Relaxed structures: Mg6InAl

In Mg6InAl, every In atom was replaced by Zn, Ga or Cd. Each began in the structure of Mg6InAl, and the atoms and the lattice relaxed within its symmetry.

Mg6InAl (P4/mmm), relaxed in PBEsol (VASP):
{"group": "P4/mmm", "cell": {"a": 4.398, "c": 8.829}, "sites": [["Al", "1d", 0.5, 0.5, 0.5], ["In", "1c", 0.5, 0.5, 0], ["Mg", "1a", 0, 0, 0], ["Mg", "1b", 0, 0, 0.5], ["Mg", "4i", 0, 0.5, 0.2569]]}

Mg6ZnAl (P4/mmm), relaxed in PBEsol (VASP):
{"group": "P4/mmm", "cell": {"a": 4.312, "c": 8.671}, "sites": [["Al", "1d", 0.5, 0.5, 0.5], ["Mg", "1a", 0, 0, 0], ["Mg", "1b", 0, 0, 0.5], ["Mg", "4i", 0, 0.5, 0.2477], ["Zn", "1c", 0.5, 0.5, 0]]}

Mg6CdAl (P4/mmm), held on the lattice of Mg6InAl, relaxed in r2SCAN (VASP):
{"group": "P4/mmm", "cell": {"a": 4.401, "c": 8.815}, "sites": [["Al", "1d", 0.5, 0.5, 0.5], ["Cd", "1c", 0.5, 0.5, 0], ["Mg", "1a", 0, 0, 0], ["Mg", "1b", 0, 0, 0.5], ["Mg", "4i", 0, 0.5, 0.256]]}

Mg6CdAl (P4/mmm), held on the lattice of Mg6InAl, relaxed in PBEsol (VASP):
{"group": "P4/mmm", "cell": {"a": 4.398, "c": 8.829}, "sites": [["Al", "1d", 0.5, 0.5, 0.5], ["Cd", "1c", 0.5, 0.5, 0], ["Mg", "1a", 0, 0, 0], ["Mg", "1b", 0, 0, 0.5], ["Mg", "4i", 0, 0.5, 0.2551]]}
